Ta2Nb4MoC7 (R-3m)

The starting structure is that of NbC (Fm-3m), with 2/7 of the Nb replaced by Ta and 1/7 of the Nb replaced by Mo in one ordered arrangement.

Method
We optimised the atoms and lattice with plane-wave r2SCAN, keeping the symmetry. For comparison we relaxed it with PBEsol and the machine-learned potential MACE-MPA-0.

Computing times, on virtual CPUs of a shared AMD EPYC server
Method | k-points | One run
r2SCAN | 12×12×12 | 60 s on 8 CPUs
PBEsol | 12×12×12 | 73 s on 4 CPUs
r2SCAN+D3(BJ) | 12×12×12 | 1.9 min on 2 CPUs
MACE-MPA-0 | n/a | under 1 s on 1 CPU
One run is the wall time to compute the 14-atom cell from scratch, at fixed geometry with those k-points, plus any analysis of its bands, orbitals and charges, which differs between methods.

The formation energy's elemental references include diamond-cubic C. The density of states is a broadened average over interpolated bands, and can be 20% or more from the value at the Fermi level itself.

Properties
Property | r2SCAN | PBEsol | MACE-MPA-0
Formation energy (eV/atom) | −0.595 | −0.549 | −0.473
Bulk modulus (GPa) | n/a | 332 | 347
Density of states within 0.4 eV of E_F (states/eV per atom) | 0.38 | 0.38 | n/a
Shear modulus (GPa) | n/a | 214 | 181

Stability
At 0 K, PBEsol finds no imaginary vibration at the zone centre, though MACE-MPA-0 finds it unstable, with imaginary vibration at the zone centre (down to 65i cm⁻¹).

Structure
data_Ta2Nb4MoC7
_symmetry_space_group_name_H-M 'R-3m'
_symmetry_Int_Tables_number 166
_cell_length_a 3.153
_cell_length_b 3.153
_cell_length_c 54.039
_cell_angle_alpha 90
_cell_angle_beta 90
_cell_angle_gamma 120
loop_
_atom_site_label
_atom_site_fract_x
_atom_site_fract_y
_atom_site_fract_z
C1 0 0 0.215
C2 0 0 0.5
C3 0 0 0.071
C4 0 0 0.3563
Nb1 0 0 0.1429
Nb2 0 0 0.2864
Mo1 0 0 0
Ta1 0 0 0.4281